Computed properties of SnGeSi2O8 (C2/m)

The starting structure is that of GeO2 (P4_2/mnm), with 1/2 of the Ge replaced by Si and 1/4 of the Ge replaced by Sn in one ordered arrangement.

How was it computed?
The geometry is from PBEsol (VASP, 520 eV cutoff) under symmetry constraints. Single-point runs followed with G0W0@PBE (VASP) and mBJ (VASP). Values from the machine-learned potential PET-MAD-S 1.6 follow a separate relaxation.

Computing times, on virtual CPUs of a shared server
Method | k-points | One run
PBEsol (VASP) | 5×5×6 | not given
mBJ (VASP) | 5×5×6 | not given
HSE06@PBE (GPAW) | 3×3×3 | 3.1 min on 2 CPUs
G0W0@PBE (VASP) | 2×2×3 | not given
PET-MAD-S 1.6 | n/a | under 1 s on 1 CPU
One run is the wall time to compute the 12-atom cell from scratch, at fixed geometry with those k-points, plus any analysis of its bands, orbitals and charges, which differs between methods.

The G0W0@PBE gap is rough, as its k-mesh is coarse.

What does the calculation predict?
Property | Method and value
Band gap (eV) | PBEsol gives 2.53, G0W0@PBE gives 4.77, mBJ gives 4.16
Formation energy (eV/atom) | PBEsol gives −2.215
Volume per atom (Å³) | PBEsol gives 9.26, PET-MAD-S 1.6 gives 9.18
Bulk modulus (GPa) | PET-MAD-S 1.6 gives 259
Harmonic-mean electron mass (m_e) | PBEsol gives 0.300
Harmonic-mean hole mass (m_e) | PBEsol gives 1.32

In PBEsol the gap is direct; the valence edge is mainly O p.

What is known of its stability?
At 0 K, PET-MAD-S 1.6 finds no imaginary vibration at the zone centre.

Where are the atoms?
data_SnGeSi2O8
_symmetry_space_group_name_H-M 'C2/m'
_symmetry_Int_Tables_number 12
_cell_length_a 8.758
_cell_length_b 5.76
_cell_length_c 4.409
_cell_angle_alpha 90
_cell_angle_beta 91.37
_cell_angle_gamma 90
loop_
_atom_site_label
_atom_site_fract_x
_atom_site_fract_y
_atom_site_fract_z
O1 0.3403 0 0.3023
O2 0.1057 0.2664 0.2101
O3 0.1573 0 0.6606
Si1 0.25 0.25 0.5
Ge1 0 0.5 0
Sn1 0 0 0

Si has 6 O at 1.78 to 1.87 Å; Sn has 6 O at 2.01 to 2.06 Å; Ge has 6 O at 1.87 to 1.95 Å.